Relaxed structures: CsTlTcFCl5

The Tl and Cs atoms of CsTlTcFCl5 were arranged in different patterns on the sites that they share. All patterns used one cell of 18 atoms with 4 of these sites, and the atoms and the lattice relaxed.

CsTlTcFCl5 (Imm2), relaxed in r2SCAN+SOC:
{"group": "Imm2", "cell": {"a": 6.997, "b": 7.256, "c": 9.696}, "sites": [["Cl", "2a", 0, 0, 0.0104], ["Cl", "8e", 0.2375, 0.2316, 0.2529], ["Cs", "2b", 0, 0.5, 0.0058], ["F", "2a", 0, 0, 0.4461], ["Tc", "2a", 0, 0, 0.2493], ["Tl", "2b", 0, 0.5, 0.4903]]}

CsTlTcFCl5 (P42mc), relaxed in PBEsol:
{"group": "P4_2mc", "cell": {"a": 6.982, "c": 9.533}, "sites": [["Cl", "2c", 0, 0.5, 0.0065], ["Cl", "8f", 0.2434, 0.2701, 0.2511], ["Cs", "2a", 0, 0, 0.0012], ["F", "2c", 0, 0.5, 0.449], ["Tc", "2c", 0, 0.5, 0.2479], ["Tl", "2b", 0.5, 0.5, 0.4891]]}

CsTlTcFCl5 (P42mc), relaxed in r2SCAN+SOC:
{"group": "P4_2mc", "cell": {"a": 7.169, "c": 9.567}, "sites": [["Cl", "2c", 0, 0.5, 0.0071], ["Cl", "8f", 0.2397, 0.2729, 0.2523], ["Cs", "2a", 0, 0, 0.0022], ["F", "2c", 0, 0.5, 0.4471], ["Tc", "2c", 0, 0.5, 0.2482], ["Tl", "2b", 0.5, 0.5, 0.484]]}

CsTlTcFCl5 (P4mm), relaxed in PBEsol:
{"group": "P4mm", "cell": {"a": 7.02, "c": 9.449}, "sites": [["Cl", "1a", 0, 0, 0.9882], ["Cl", "1b", 0.5, 0.5, 0.5189], ["Cl", "4d", 0.2357, 0.2357, 0.2285], ["Cl", "4d", 0.2654, 0.2654, 0.7703], ["Cs", "2c", 0, 0.5, 0.4982], ["F", "1a", 0, 0, 0.4325], ["F", "1b", 0.5, 0.5, 0.9683], ["Tc", "1a", 0, 0, 0.2276], ["Tc", "1b", 0.5, 0.5, 0.7671], ["Tl", "2c", 0, 0.5, 0.0007]]}

CsTlTcFCl5 (P4mm), relaxed in r2SCAN+SOC:
{"group": "P4mm", "cell": {"a": 7.187, "c": 9.503}, "sites": [["Cl", "1a", 0, 0, 0.9884], ["Cl", "1b", 0.5, 0.5, 0.5196], ["Cl", "4d", 0.2331, 0.2331, 0.2298], ["Cl", "4d", 0.268, 0.268, 0.7702], ["Cs", "2c", 0, 0.5, 0.4983], ["F", "1a", 0, 0, 0.4294], ["F", "1b", 0.5, 0.5, 0.9657], ["Tc", "1a", 0, 0, 0.2273], ["Tc", "1b", 0.5, 0.5, 0.7668], ["Tl", "2c", 0, 0.5, 0.001]]}
